Relaxed structures: PtNi2Al

In PtNi2Al, every Ni atom was replaced by Co, Cu or Au. Each began in the structure of PtNi2Al, and the atoms and the lattice relaxed within its symmetry.

PtNi2Al (I-4m2), spin-polarized, relaxed in PBEsol (our DFT code):
{"group": "I-4m2", "cell": {"a": 3.721, "c": 7.079}, "sites": [["Al", "2c", 0, 0.5, 0.25], ["Ni", "2a", 0, 0, 0], ["Ni", "2d", 0, 0.5, 0.75], ["Pt", "2b", 0, 0, 0.5]]}

PtNi2Al (I-4m2), spin-polarized, relaxed in AM05 (VASP):
{"group": "I-4m2", "cell": {"a": 3.718, "c": 7.061}, "sites": [["Al", "2c", 0, 0.5, 0.25], ["Ni", "2a", 0, 0, 0], ["Ni", "2d", 0, 0.5, 0.75], ["Pt", "2b", 0, 0, 0.5]]}

PtNi2Al (I-4m2), spin-polarized, relaxed in vdW-DF-C09 (SIESTA):
{"group": "I-4m2", "cell": {"a": 3.742, "c": 7.089}, "sites": [["Al", "2c", 0, 0.5, 0.25], ["Ni", "2a", 0, 0, 0], ["Ni", "2d", 0, 0.5, 0.75], ["Pt", "2b", 0, 0, 0.5]]}

PtCo2Al (I-4m2), spin-polarized, relaxed in AM05 (VASP):
{"group": "I-4m2", "cell": {"a": 3.727, "c": 7.03}, "sites": [["Al", "2c", 0, 0.5, 0.25], ["Co", "2a", 0, 0, 0], ["Co", "2d", 0, 0.5, 0.75], ["Pt", "2b", 0, 0, 0.5]]}

PtCu2Al (I-4m2), relaxed in AM05 (VASP):
{"group": "I-4m2", "cell": {"a": 3.743, "c": 7.331}, "sites": [["Al", "2c", 0, 0.5, 0.25], ["Cu", "2a", 0, 0, 0], ["Cu", "2d", 0, 0.5, 0.75], ["Pt", "2b", 0, 0, 0.5]]}

PtCu2Al (I-4m2), relaxed in HSE06 (our DFT code):
{"group": "I-4m2", "cell": {"a": 3.831, "c": 7.195}, "sites": [["Al", "2c", 0, 0.5, 0.25], ["Cu", "2a", 0, 0, 0], ["Cu", "2d", 0, 0.5, 0.75], ["Pt", "2b", 0, 0, 0.5]]}

PtAu2Al (I-4m2), unstable to distortion according to a learned potential, relaxed in AM05 (VASP):
{"group": "I-4m2", "cell": {"a": 3.942, "c": 8.033}, "sites": [["Al", "2c", 0, 0.5, 0.25], ["Au", "2a", 0, 0, 0], ["Au", "2d", 0, 0.5, 0.75], ["Pt", "2b", 0, 0, 0.5]]}

PtAu2Al (I-4m2), unstable to distortion according to a learned potential, relaxed in r2SCAN (our DFT code):
{"group": "I-4m2", "cell": {"a": 3.975, "c": 8.08}, "sites": [["Al", "2c", 0, 0.5, 0.25], ["Au", "2a", 0, 0, 0], ["Au", "2d", 0, 0.5, 0.75], ["Pt", "2b", 0, 0, 0.5]]}

PtAu2Al (I-4m2), unstable to distortion according to a learned potential, relaxed in HSE06 (our DFT code):
{"group": "I-4m2", "cell": {"a": 3.973, "c": 8.081}, "sites": [["Al", "2c", 0, 0.5, 0.25], ["Au", "2a", 0, 0, 0], ["Au", "2d", 0, 0.5, 0.75], ["Pt", "2b", 0, 0, 0.5]]}

PtAu2Al (I-4m2), unstable to distortion according to a learned potential, relaxed in vdW-DF-C09 (SIESTA):
{"group": "I-4m2", "cell": {"a": 3.966, "c": 8.124}, "sites": [["Al", "2c", 0, 0.5, 0.25], ["Au", "2a", 0, 0, 0], ["Au", "2d", 0, 0.5, 0.75], ["Pt", "2b", 0, 0, 0.5]]}

PtCu2Al (I-4m2), held on the lattice of PtNi2Al, relaxed in PBEsol (our DFT code):
{"group": "I-4m2", "cell": {"a": 3.721, "c": 7.079}, "sites": [["Al", "2c", 0, 0.5, 0.25], ["Cu", "2a", 0, 0, 0], ["Cu", "2d", 0, 0.5, 0.75], ["Pt", "2b", 0, 0, 0.5]]}

PtCu2Al (I-4m2), held on the lattice of PtNi2Al, relaxed in AM05 (VASP):
{"group": "I-4m2", "cell": {"a": 3.718, "c": 7.061}, "sites": [["Al", "2c", 0, 0.5, 0.25], ["Cu", "2a", 0, 0, 0], ["Cu", "2d", 0, 0.5, 0.75], ["Pt", "2b", 0, 0, 0.5]]}

PtCu2Al (I-4m2), held on the lattice of PtNi2Al, relaxed in r2SCAN (our DFT code):
{"group": "I-4m2", "cell": {"a": 3.743, "c": 7.08}, "sites": [["Al", "2c", 0, 0.5, 0.25], ["Cu", "2a", 0, 0, 0], ["Cu", "2d", 0, 0.5, 0.75], ["Pt", "2b", 0, 0, 0.5]]}

PtCu2Al (I-4m2), held on the lattice of PtNi2Al, relaxed in HSE06 (our DFT code):
{"group": "I-4m2", "cell": {"a": 3.811, "c": 6.989}, "sites": [["Al", "2c", 0, 0.5, 0.25], ["Cu", "2a", 0, 0, 0], ["Cu", "2d", 0, 0.5, 0.75], ["Pt", "2b", 0, 0, 0.5]]}
